Relaxed structures: Ga

The amount of Pb in strained Ga was varied, by putting it in place of one Ga atom in cells of 32, 16 and 4 atoms. In each cell the atoms and the lattice normal to the strained plane relaxed.

Ga (Cmce), under +2.4% of biaxial strain in the (100) plane, relaxed in PBE (GPAW) (doubtful):
{"group": "Cmce", "cell": {"a": 4.506, "b": 7.944, "c": 4.685}, "sites": [["Ga", "8f", 0, 0.1557, 0.0768]]}

Ga (Cmce), under +2.4% of biaxial strain in the (100) plane, relaxed in optB86b-vdW (VASP):
{"group": "Cmce", "cell": {"a": 4.389, "b": 7.944, "c": 4.685}, "sites": [["Ga", "8f", 0, 0.1548, 0.0765]]}

Ga (Cmce), under +2.4% of biaxial strain in the (100) plane, relaxed in r2SCAN (VASP):
{"group": "Cmce", "cell": {"a": 4.325, "b": 7.944, "c": 4.685}, "sites": [["Ga", "8f", 0, 0.1548, 0.0769]]}

Ga (Cmce), under +2.4% of biaxial strain in the (100) plane, relaxed in LDA (CP2K) (doubtful: it relaxed to a cell whose proportions differ from the given one's by over 8%):
{"group": "Cmce", "cell": {"a": 4.163, "b": 7.944, "c": 4.685}, "sites": [["Ga", "8f", 0, 0.1533, 0.0744]]}

Pb substituting for Ga in Ga (Cmce), under +2.4% of biaxial strain in the (100) plane, 3.12% Pb, relaxed in PBE (GPAW):
32
Lattice="-4.6849 7.9441 0 -4.6849 -7.9441 0 4.6849 0 9.2564" pbc="T T T"
Ga -5.028 -1.268 0.028
Ga -4.324 1.234 0.029
Ga -5.063 -5.276 2.314
Ga -4.312 -2.812 2.314
Ga -6.589 -1.262 2.314
Pb -1.95 -0.97 2.314
Ga -7.462 1.168 2.314
Ga -2.909 1.734 2.314
Ga -5.31 2.862 2.314
Ga -4.207 5.209 2.314
Ga -5.028 -1.268 4.6
Ga -4.324 1.234 4.599
Ga -2.683 5.194 4.641
Ga -2.002 -5.265 4.65
Ga -2.688 -2.769 4.681
Ga 0.361 1.228 4.66
Ga -1.937 2.727 4.706
Ga -0.289 -1.287 4.778
Ga -0.378 -5.241 6.886
Ga 2.739 -1.254 6.893
Ga -2.75 1.206 6.923
Ga 0.401 5.169 6.887
Ga 0.401 -2.775 6.997
Ga -1.946 -1.254 6.991
Ga 1.935 1.206 6.962
Ga -0.378 2.703 6.998
Ga -0.289 6.658 9.106
Ga 0.361 -6.716 9.225
Ga -2.683 -2.75 9.244
Ga 1.997 -2.769 9.204
Ga -2.002 2.679 9.235
Ga 2.748 2.727 9.178

Pb substituting for Ga in Ga (Cmce), under +2.4% of biaxial strain in the (100) plane, 6.25% Pb, relaxed in PBE (GPAW):
16
Lattice="4.6849 0 -4.7146 4.6849 0 4.7146 0 -7.9441 4.7146" pbc="T T T"
Ga 5.179 -2.745 -2.357
Ga 6.726 -2.782 -0.06
Ga 5.029 -6.72 0
Ga 2.041 -2.782 0.06
Ga 4.438 -1.316 0.131
Ga 6.578 -6.778 2.357
Ga 1.736 -6.275 2.357
Ga 4.268 -5.321 2.357
Ga 5.102 -2.882 2.357
Ga 2.798 -1.26 2.357
Pb 7.445 -1.008 2.357
Ga 4.438 -1.316 4.584
Ga 5.028 -6.72 4.715
Ga 2.702 -5.279 4.745
Ga 7.387 -5.279 4.684
Ga 4.065 -5.089 7.072

Pb substituting for Ga in Ga (Cmce), under +2.4% of biaxial strain in the (100) plane, 25% Pb, relaxed in PBE (GPAW):
4
Lattice="0 0 -5.318 0 3.972 -2.659 4.6849 0 0" pbc="T T T"
Ga 0.524 1.071 -5.318
Pb 2.848 2.805 -5.318
Ga 1.793 1.445 -2.659
Ga 4.205 2.623 -2.659

Pb substituting for Ga in Ga (Cmce), under +2.4% of biaxial strain in the (100) plane, 25% Pb, relaxed in optB86b-vdW (VASP):
4
Lattice="0 0 -5.2389 0 3.972 -2.6195 4.6849 0 0" pbc="T T T"
Ga 0.544 1.042 -5.239
Pb 2.856 2.831 -5.239
Ga 1.771 1.454 -2.619
Ga 4.199 2.617 -2.619

Pb substituting for Ga in Ga (Cmce), under +2.4% of biaxial strain in the (100) plane, 25% Pb, relaxed in r2SCAN (VASP):
4
Lattice="0 0 -5.2001 0 3.972 -2.6 4.6849 0 0" pbc="T T T"
Ga 0.525 1.061 -5.2
Pb 2.841 2.814 -5.2
Ga 1.784 1.446 -2.6
Ga 4.221 2.622 -2.6

Pb substituting for Ga in Ga (Cmce), under +2.4% of biaxial strain in the (100) plane, 25% Pb, relaxed in LDA (CP2K):
4
Lattice="0 0 -4.9587 0 3.972 -2.4793 4.6849 0 0" pbc="T T T"
Ga 0.506 1.074 -4.959
Pb 2.815 2.822 -4.959
Ga 1.792 1.412 -2.479
Ga 4.257 2.636 -2.479
